Crystal record: Ti2V2Cu3 (P3m1)

This crystal was derived from Ta4Cu3 (P6/mmm) by replacing 50% of the Ta by Ti in an ordered pattern, then replacing Ta by V.

The geometry is from r2SCAN (500 eV cutoff) under symmetry constraints. Values from the hybrid HSE06, the machine-learned potential PET-MAD-S 1.6 and the hybrid HISS follow a separate relaxation.

Computing times, on virtual CPUs of a shared AMD EPYC server
Method | k-points | One run
r2SCAN | 9×9×8 | 75 s on 1 CPU
r2SCAN+SOC | 9×9×8 | 2.3 min on 2 CPUs
HSE06 | 7×7×7 | 68 s on 6 CPUs
HISS | 7×7×7 | 82 s on 6 CPUs
PET-MAD-S 1.6 | n/a | under 1 s on 1 CPU
One run is the wall time to compute the 7-atom cell from scratch, at fixed geometry with those k-points, plus any analysis of its bands, orbitals and charges, which differs between methods.

HSE06 tends to make a metal's bands too wide and its moments too large, so a GGA is often nearer to measurement. HISS tends to make a metal's bands too wide and its moments too large, so a GGA is often nearer to measurement. HISS is a doubly range-separated hybrid on PBE, with exact exchange only at middle range. The density of states is a broadened average over interpolated bands, and can be 20% or more from the value at the Fermi level itself.

Formation energy (eV/atom): r2SCAN gives 0.016, HSE06 gives 0.116, PET-MAD-S 1.6 gives 0.015
Volume per atom (Å³): r2SCAN gives 13.40, HSE06 gives 13.51, PET-MAD-S 1.6 gives 13.37, HISS gives 13.59
Bulk modulus (GPa): PET-MAD-S 1.6 gives 141
Density of states at E_F (states/eV per atom): r2SCAN gives 1.29, HSE06 gives 0.75, HISS gives 0.56

It has no band gap in r2SCAN, and the states at the Fermi level are mainly V d and Ti d. It has none in HSE06 or HISS either.

At 0 K, PET-MAD-S 1.6 finds no imaginary vibration in a supercell of 56 atoms.

data_Ti2V2Cu3
_symmetry_space_group_name_H-M 'P3m1'
_symmetry_Int_Tables_number 156
_cell_length_a 4.788
_cell_length_b 4.788
_cell_length_c 4.727
_cell_angle_alpha 90
_cell_angle_beta 90
_cell_angle_gamma 120
loop_
_atom_site_label
_atom_site_fract_x
_atom_site_fract_y
_atom_site_fract_z
Cu1 0.0024 0.5012 0.5015
V1 0.3333 0.6667 0.9913
Ti1 0.6667 0.3333 0.9943
Ti2 0 0 0.2371
V2 0 0 0.7728